Monoclinic Sn6SiC5 from first principles

Sn6SiC5 was built from Ge6SiC5 (Cm; itself made from C by substitution) by replacing Ge by Sn.

Structure relaxed by r2SCAN in our DFT code. Relaxed separately: PBEsol (our DFT code) and the machine-learned potential PET-OMAD-S.

Computing times, on virtual CPUs of a shared Intel Xeon (Granite Rapids) server
Method | k-points | One run
r2SCAN (our DFT code) | 10×10×10 | 2.5 min on 12 CPUs
r2SCAN (VASP) | 10×10×10 | not given
PBEsol (our DFT code) | 10×10×10 | 3.3 min on 6 CPUs
PET-OMAD-S | n/a | under 1 s on 1 CPU
One run is the wall time to compute the 12-atom cell from scratch, at fixed geometry with those k-points, plus any analysis of its bands, orbitals and charges, which differs between methods.

An atom moved by 0.8 Å as the cell relaxed, so its bonds may not be those that it was built with. A machine-learned potential finds that this structure, once disturbed, distorts and gains at least 136 meV per atom. The formation energy's elemental references include diamond-cubic C. The density of states is a broadened average over interpolated bands, and can be 20% or more from the value at the Fermi level itself.

data_Sn6SiC5
_symmetry_space_group_name_H-M 'Cm'
_symmetry_Int_Tables_number 8
_cell_length_a 14.48
_cell_length_b 3.264
_cell_length_c 10.476
_cell_angle_alpha 90
_cell_angle_beta 115.38
_cell_angle_gamma 90
loop_
_atom_site_label
_atom_site_fract_x
_atom_site_fract_y
_atom_site_fract_z
C1 0.2609 0 0.6483
C2 0.2451 0 0.5166
C3 0.8255 0 0.2839
C4 0.1617 0 0.943
C5 0.6648 0 0.8595
Si1 0.0239 0 0.9348
Sn1 0.7969 0 0.8037
Sn2 0.9892 0 0.4312
Sn3 0.7127 0 0.3653
Sn4 0.5095 0 0.1333
Sn5 0.3048 0 0.1419
Sn6 0.5051 0 0.6885

Property | r2SCAN | PBEsol | PET-OMAD-S
Formation energy (eV/atom) | 0.916 | 0.879 | 0.884
Volume per atom (Å³) | 18.64 | 18.14 | 18.15
Density of states within 0.4 eV of E_F (states/eV per atom) | 0.23 | 0.26 | n/a

It has no band gap in r2SCAN, and the states at the Fermi level are mainly Sn p and C p.

At 0 K, PET-OMAD-S finds it unstable, with imaginary vibration at the zone centre (down to 387i cm⁻¹). In r2SCAN it is unstable against its elements.